Crystal record: LaMn3Si2 (P6/mmm)

This crystal was derived from LaOs3Si2 (P63/m; itself made from LaRu3Si2 by substitution) by replacing Os by Mn.

Structure relaxed by PBEsol in the program VASP. Relaxed separately: the machine-learned potential SevenNet-l3i5.

Computing times, on virtual CPUs of a shared server
Method | k-points | One run
PBEsol (VASP) | 7×7×9 | 2.2 min on 2 CPUs
SevenNet-l3i5 | n/a | under 1 s on 1 CPU
One run is the wall time to compute the 6-atom cell from scratch, at fixed geometry with those k-points, plus any analysis of its bands, orbitals and charges, which differs between methods.

The density of states is a broadened average over interpolated bands, and can be 20% or more from the value at the Fermi level itself. In a related crystal, the density of states at E_F still moved on a denser k-mesh. The formation energy's elemental references include antiferromagnetic fcc Mn. Bulk LaMn3Si2 was computed with parallel spins. At its relaxed geometry under PBEsol, the lower of two antiparallel starts ends about 50 meV per magnetic atom higher, and no other order was tried.

Property | Method and value
Formation energy (eV/atom) | PBEsol gives −0.397, SevenNet-l3i5 gives −0.458
Spin moment per atom (μB) | PBEsol gives 0.90
Volume per atom (Å³) | PBEsol gives 15.10, SevenNet-l3i5 gives 16.23
Bulk modulus (GPa) | SevenNet-l3i5 gives 101
Density of states at E_F (states/eV per atom) | PBEsol gives 0.93

It has no band gap in PBEsol, and the states at the Fermi level are mainly Mn d.

At 0 K, SevenNet-l3i5 finds no imaginary vibration in a supercell of 48 atoms.

The crystal is hexagonal (P6/mmm). Its primitive cell in JSON:
{"lattice_angstrom": [[2.6623, 0.0, 4.6112], [2.6623, 0.0, -4.6112], [0.0, 3.6894, 0.0]], "species": ["Si", "Si", "La", "Mn", "Mn", "Mn"], "fractional": [[0.3333, 0.6667, 0.0], [0.6667, 0.3333, 0.0], [0.0, 0.0, 0.0], [0.5, 0.0, 0.5], [0.5, 0.5, 0.5], [0.0, 0.5, 0.5]]}